Relaxed structures from a DFT study of Mo on Y's site in Y2O3 (Ia-3)

They can include metastable forms and reference structures, such as a clean host or a free molecule. Learned potentials proposed many of the starting structures, and made any amorphous part.

A periodic cell (MoO48Y31, charge -1, net moment 2 μB), relaxed in DD-RSH-CAM:
80
Lattice="0 0 -10.6087 0 10.6087 0 10.6087 0 0" pbc="T T T"
Mo 0.058 0.059 -10.552
Y 2.555 2.925 -10.501
O 3.943 1.395 -9.63
O 6.794 3.923 -9.566
O 1.482 6.719 -9.574
O 9.197 9.282 -9.612
O 9.563 1.441 -9.264
O 0.98 3.944 -9.216
O 6.343 6.807 -9.237
O 4.227 9.146 -9.238
O 1.346 9.564 -9.17
O 6.718 1.036 -9.128
O 3.903 4.253 -9.11
O 9.211 6.392 -9.142
Y 5.317 2.654 -8.325
Y 0.003 7.984 -8.339
Y 2.924 0.11 -8.055
Y 2.285 5.318 -7.957
Y 7.611 5.314 -7.964
Y 8.339 10.6 -7.985
Y 0.109 2.556 -7.686
Y 5.272 7.981 -7.614
O 9.23 4.262 -6.808
O 3.913 6.362 -6.784
O 6.685 9.561 -6.804
O 1.394 0.981 -6.667
O 4.253 1.501 -6.707
O 6.361 3.826 -6.696
O 1.043 6.795 -6.688
O 9.558 9.115 -6.694
O 9.145 1.373 -6.383
O 1.5 3.904 -6.357
O 6.775 6.692 -6.357
O 3.802 9.231 -6.349
Y 2.653 2.287 -5.293
Y 7.981 2.997 -5.337
Y 5.297 5.298 -5.313
Y 10.605 5.285 -5.324
Y 2.646 7.612 -5.297
Y 7.946 8.304 -5.318
Y 5.286 10.606 -5.326
Y 10.599 10.605 -5.283
O 6.806 1.374 -4.267
O 9.121 6.686 -4.261
O 3.825 3.915 -4.248
O 1.468 9.212 -4.219
O 1.035 1.483 -3.892
O 9.561 3.807 -3.925
O 4.254 6.776 -3.919
O 6.348 9.122 -3.925
O 3.922 1.045 -3.816
O 6.691 4.255 -3.835
O 1.373 6.344 -3.804
O 9.212 9.544 -3.818
Y 5.313 2.647 -2.999
Y 10.596 7.969 -2.982
Y 8.303 5.293 -2.664
Y 2.271 0.003 -2.628
Y 2.997 5.274 -2.629
Y 7.628 10.596 -2.642
Y 10.598 2.625 -2.271
Y 5.292 7.947 -2.307
O 1.372 4.228 -1.465
O 6.684 6.35 -1.489
O 3.916 9.559 -1.496
O 9.28 0.999 -1.413
O 6.39 1.469 -1.399
O 4.261 3.803 -1.379
O 9.543 6.792 -1.398
O 0.999 9.198 -1.329
O 9.114 3.917 -1.052
O 6.791 9.213 -1.067
O 1.44 1.347 -1.047
O 3.806 6.686 -1.049
Y 7.982 2.272 0.001
Y 5.284 5.287 -0.005
Y 10.605 5.328 -0.011
Y 7.968 7.629 -0.015
Y 2.625 8.34 -0.011
Y 5.327 10.6 -0.005
